Computed properties of Hf2ZrWN4 (P2/m)

Hf2ZrWN4 was modelled from Hf2ZrTiN4 (P2/m; itself made from TiN by substitution) by replacing Ti by W.

Structure relaxed by PBEsol in the program Quantum ESPRESSO. Relaxed separately: the machine-learned potential PET-OMat-S.

Computing times, on virtual CPUs of a shared server
Method | k-points | One run
PBEsol (Quantum ESPRESSO) | 8×13×8 | 2.5 min on 16 CPUs
r2SCAN+rVV10 (VASP) | 8×13×8 | not given
PET-OMat-S | n/a | under 1 s on 1 CPU
One run is the wall time to compute the 8-atom cell from scratch, at fixed geometry with those k-points, plus any analysis of its bands, orbitals and charges, which differs between methods.

A machine-learned potential finds that this structure, once disturbed, distorts and gains at least 8 meV per atom. The density of states is a broadened average over interpolated bands, and can be 20% or more from the value at the Fermi level itself.

The crystal is monoclinic (P2/m). Its primitive cell in JSON:
{"lattice_angstrom": [[-5.4392, 0.0, -0.0154], [0.0, -3.1656, 0.0], [1.8318, 0.0, 5.1501]], "species": ["N", "N", "N", "N", "W", "Zr", "Hf", "Hf"], "fractional": [[0.249, 0.0, 0.7543], [0.247, 0.5, 0.2418], [0.753, 0.5, 0.7582], [0.751, 0.0, 0.2457], [0.0, 0.5, 0.5], [0.5, 0.0, 0.5], [0.0, 0.0, 0.0], [0.5, 0.5, 0.0]]}

Property | PBEsol | PET-OMat-S
Formation energy (eV/atom) | −1.499 | −1.346
Volume per atom (Å³) | 11.07 | 11.39
Bulk modulus (GPa) | n/a | 278
Density of states at E_F (states/eV per atom) | 0.30 | n/a

It has no band gap in PBEsol, and the states at the Fermi level are mainly W d, Hf d and N p.

At 0 K, PET-OMat-S finds it unstable, with imaginary vibration at the zone centre (down to 112i cm⁻¹).